Relaxed structures: In2YAlN4

Biaxial strain was applied to In2YAlN4 in the (0001) plane. Positive strain is tensile. Indices refer to the conventional cell of the ordered crystal (P3m1). The atoms and the rest of the lattice relaxed, so that the only stress is the imposed one.

In2YAlN4 (P3m1), +0.75% biaxial strain in the (0001) plane, relaxed in PBE (Quantum ESPRESSO):
{"group": "P3m1", "cell": {"a": 3.554, "c": 11.228}, "sites": [["Al", "1b", "1/3", "2/3", 0.5001], ["In", "1a", 0, 0, 0.7385], ["In", "1b", "1/3", "2/3", 0.9962], ["N", "1a", 0, 0, 0.0623], ["N", "1a", 0, 0, 0.541], ["N", "1b", "1/3", "2/3", 0.3342], ["N", "1b", "1/3", "2/3", 0.801], ["Y", "1a", 0, 0, 0.2675]]}

In2YAlN4 (P3m1), +1.5% biaxial strain in the (0001) plane, relaxed in PBE (Quantum ESPRESSO):
{"group": "P3m1", "cell": {"a": 3.58, "c": 11.154}, "sites": [["Al", "1b", "1/3", "2/3", 0.5002], ["In", "1a", 0, 0, 0.7391], ["In", "1b", "1/3", "2/3", 0.997], ["N", "1a", 0, 0, 0.0618], ["N", "1a", 0, 0, 0.5404], ["N", "1b", "1/3", "2/3", 0.3333], ["N", "1b", "1/3", "2/3", 0.8002], ["Y", "1a", 0, 0, 0.2687]]}

In2YAlN4 (P3m1), +2.25% biaxial strain in the (0001) plane, relaxed in PBE (Quantum ESPRESSO):
{"group": "P3m1", "cell": {"a": 3.607, "c": 11.077}, "sites": [["Al", "1b", "1/3", "2/3", 0.5004], ["In", "1a", 0, 0, 0.7399], ["In", "1b", "1/3", "2/3", 0.9979], ["N", "1a", 0, 0, 0.0612], ["N", "1a", 0, 0, 0.5397], ["N", "1b", "1/3", "2/3", 0.3324], ["N", "1b", "1/3", "2/3", 0.7994], ["Y", "1a", 0, 0, 0.2699]]}

In2YAlN4 (P3m1), +2.25% biaxial strain in the (0001) plane, other dimensions held, relaxed in PBE (Quantum ESPRESSO):
{"group": "P3m1", "cell": {"a": 3.607, "c": 11.301}, "sites": [["Al", "1b", "1/3", "2/3", 0.4992], ["In", "1a", 0, 0, 0.7388], ["In", "1b", "1/3", "2/3", 0.9968], ["N", "1a", 0, 0, 0.0626], ["N", "1a", 0, 0, 0.5407], ["N", "1b", "1/3", "2/3", 0.3334], ["N", "1b", "1/3", "2/3", 0.8006], ["Y", "1a", 0, 0, 0.2687]]}
